Relaxed structures: LaRhAl11

One point defect at a time was put into LaRhAl11: Al vacancy (next to 8 Al and 2 Rh); Al vacancy (next to 10 Al); Al vacancy (next to 9 Al, 2 La and 1 Rh). The perfect cell has 26 atoms. Its lattice was held, and the atoms relaxed.

LaRhAl11 (P-1), relaxed in r2SCAN (VASP):
{"group": "P-1", "cell": {"a": 5.153, "b": 6.848, "c": 7.241, "alpha": 82.59, "beta": 69.96, "gamma": 67.9}, "sites": [["Al", "1b", 0, 0, 0.5], ["Al", "1c", 0, 0.5, 0], ["Al", "1e", 0.5, 0.5, 0], ["Al", "2i", 0.007, 0.3509, 0.6407], ["Al", "2i", 0.278, 0.2217, 0.2331], ["Al", "2i", 0.3581, 0.6489, 0.6404], ["Al", "2i", 0.4995, 0.7785, 0.2327], ["La", "1a", 0, 0, 0], ["Rh", "1f", 0.5, 0, 0.5]]}

LaRhAl11 (P-1), relaxed in PBEsol (VASP):
{"group": "P-1", "cell": {"a": 5.164, "b": 6.835, "c": 7.251, "alpha": 82.54, "beta": 69.91, "gamma": 67.8}, "sites": [["Al", "1b", 0, 0, 0.5], ["Al", "1c", 0, 0.5, 0], ["Al", "1e", 0.5, 0.5, 0], ["Al", "2i", 0.0093, 0.3494, 0.6407], ["Al", "2i", 0.281, 0.2195, 0.2304], ["Al", "2i", 0.3588, 0.6505, 0.6405], ["Al", "2i", 0.4999, 0.2192, 0.7699], ["La", "1a", 0, 0, 0], ["Rh", "1f", 0.5, 0, 0.5]]}

A neutral Al vacancy (next to 8 Al and 2 Rh) in LaRhAl11 (P-1), 26-atom cell, relaxed in r2SCAN (VASP):
25
Lattice="2.5766 -6.3446 -0.0171 2.7172 0 6.7848 -7.7297 -6.3446 0.0514" pbc="T T T"
Al -3.865 -9.517 0.026
Al -1.263 -9.421 0.049
Al -1.288 -3.172 0.009
La -2.522 -6.313 0.082
Al -5.141 -7.778 1.582
Al -5.13 -4.942 1.576
Al 0.095 -7.691 1.77
Al 0.07 -4.965 1.754
Al 2.643 -4.206 2.385
Al 0.068 -2.183 2.437
Al -2.478 -8.563 2.477
Al -2.483 -4.088 2.511
Rh -6.303 -6.356 3.374
Al -3.795 -6.345 3.427
Rh -1.287 -6.334 3.479
Al 2.624 -2.256 4.291
Al -2.534 -10.471 4.359
Al 0.074 -8.483 4.4
Al 0.072 -4.162 4.365
Al 2.647 -7.724 5.031
Al 2.622 -4.999 5.015
Al -2.459 -7.747 5.278
Al -2.448 -4.912 5.272
Al 3.981 -3.268 6.735
La 2.662 -0.031 6.72

A neutral Al vacancy (next to 8 Al and 2 Rh) in LaRhAl11 (P-1), 26-atom cell, relaxed in PBEsol (VASP):
25
Lattice="2.5821 -6.3282 -0.0179 2.7211 0 6.7917 -7.7463 -6.3282 0.0537" pbc="T T T"
Al -3.873 -9.492 0.027
Al -1.291 -3.164 0.009
Al -1.268 -9.401 0.052
La -2.525 -6.298 0.093
Al -5.161 -7.755 1.575
Al -5.151 -4.953 1.556
Al 0.089 -7.648 1.743
Al 0.062 -4.956 1.729
Al 2.634 -4.239 2.398
Al -2.475 -8.534 2.482
Al -2.488 -4.078 2.518
Al 0.049 -2.142 2.452
Rh -6.315 -6.345 3.383
Al -3.804 -6.328 3.432
Rh -1.293 -6.311 3.481
Al 2.627 -2.25 4.292
Al -2.55 -10.451 4.363
Al 0.087 -8.417 4.394
Al 0.09 -4.186 4.358
Al 2.632 -5.008 5.049
Al 2.659 -7.7 5.062
Al -2.456 -7.704 5.307
Al -2.446 -4.901 5.288
Al 3.989 -3.256 6.74
La 2.664 -0.03 6.717

A neutral Al vacancy (next to 10 Al) in LaRhAl11 (P-1), 26-atom cell, relaxed in r2SCAN (VASP):
25
Lattice="2.5766 -6.3446 -0.0171 2.7172 0 6.7848 -7.7297 -6.3446 0.0514" pbc="T T T"
Al -6.279 -9.599 0.044
La -2.546 -6.251 0.017
Al -1.288 -3.172 0.009
La -0.03 -0.094 0
Al -5.053 -7.805 1.56
Al -0.007 -7.759 1.607
Al -5.179 -4.914 1.569
Al 0.003 -4.939 1.595
Al 2.641 -4.134 2.416
Al -2.511 -8.56 2.466
Al -2.515 -4.118 2.481
Al 0.109 -2.226 2.453
Rh -6.364 -6.348 3.385
Al -3.795 -6.345 3.427
Al 1.359 -6.345 3.392
Rh -1.225 -6.341 3.469
Al 0.032 -4.119 4.349
Al -2.501 -10.474 4.37
Al -5.074 -8.571 4.372
Al 0.076 -8.556 4.369
Al 2.715 -7.75 5.19
Al 2.725 -4.93 5.178
Al -2.41 -7.775 5.284
Al -2.536 -4.884 5.293
Al 1.267 -9.435 6.793

A neutral Al vacancy (next to 10 Al) in LaRhAl11 (P-1), 26-atom cell, relaxed in PBEsol (VASP):
25
Lattice="2.5821 -6.3282 -0.0179 2.7211 0 6.7917 -7.7463 -6.3282 0.0537" pbc="T T T"
Al -1.473 -9.392 0.013
La -2.535 -6.225 0.021
Al -1.291 -3.164 0.009
Al -5.052 -7.769 1.528
Al -5.202 -4.921 1.538
Al -0.015 -7.728 1.602
Al -0.002 -4.938 1.587
Al 0.124 -2.212 2.448
Al -5.086 -10.46 2.457
Al -2.519 -8.531 2.468
Al -2.515 -4.114 2.49
Rh -6.376 -6.335 3.374
Al -3.804 -6.328 3.432
Al 1.361 -6.328 3.396
Rh -1.231 -6.322 3.49
Al -2.506 -10.453 4.378
Al -5.092 -8.543 4.373
Al 0.061 -8.525 4.389
Al 0.015 -4.116 4.361
Al 2.723 -7.719 5.205
Al 2.736 -4.928 5.189
Al -2.405 -7.736 5.325
Al -2.555 -4.887 5.335
Al -3.552 -9.593 6.833
La 2.674 -0.103 6.789

A neutral Al vacancy (next to 9 Al, 2 La and 1 Rh) in LaRhAl11 (P-1), 26-atom cell, relaxed in r2SCAN (VASP):
25
Lattice="2.5766 -6.3446 -0.0171 2.7172 0 6.7848 -7.7297 -6.3446 0.0514" pbc="T T T"
La 2.586 -6.341 0.009
Al -1.277 -3.159 0.016
Al -6.417 -9.454 0.082
Al -3.874 -9.446 0.098
Al 0.026 -7.75 1.569
Al -5.179 -4.971 1.627
Al 0.007 -4.931 1.591
Al -5.074 -10.434 2.502
Al -2.431 -8.628 2.465
Al -2.528 -4.137 2.46
Al 0.231 -2.187 2.455
Al -3.846 -6.459 3.273
Rh -1.224 -6.361 3.393
Al 1.364 -6.338 3.385
Rh 3.91 -6.289 3.444
Al 0.015 -4.114 4.347
Al 2.598 -2.206 4.304
Al -2.481 -10.501 4.383
Al 0.074 -8.583 4.353
Al -2.461 -7.771 5.187
Al 2.701 -7.735 5.227
Al -2.494 -4.977 5.224
Al 2.72 -4.922 5.244
La 0.125 -6.336 6.792
Al -1.154 -3.197 6.804

A neutral Al vacancy (next to 9 Al, 2 La and 1 Rh) in LaRhAl11 (P-1), 26-atom cell, relaxed in PBEsol (VASP):
25
Lattice="2.5821 -6.3282 -0.0179 2.7211 0 6.7917 -7.7463 -6.3282 0.0537" pbc="T T T"
La 2.568 -6.326 -0.002
Al -1.28 -3.146 0.017
Al -6.429 -9.422 0.083
Al -3.879 -9.383 0.143
Al 0.019 -7.717 1.562
Al -5.203 -5.032 1.565
Al 0.001 -4.927 1.58
Al 0.27 -2.163 2.448
Al -5.067 -10.415 2.5
Al -2.429 -8.609 2.473
Al -2.533 -4.135 2.467
Al -3.852 -6.452 3.259
Rh -1.231 -6.341 3.407
Al 1.365 -6.32 3.386
Rh 3.916 -6.271 3.439
Al -0.004 -4.107 4.348
Al 2.599 -2.188 4.308
Al -2.488 -10.489 4.387
Al 0.064 -8.551 4.368
Al -2.466 -7.729 5.218
Al 2.705 -7.702 5.245
Al -2.513 -4.973 5.261
Al 2.728 -4.912 5.255
La 0.14 -6.313 6.796
Al -1.158 -3.196 6.817
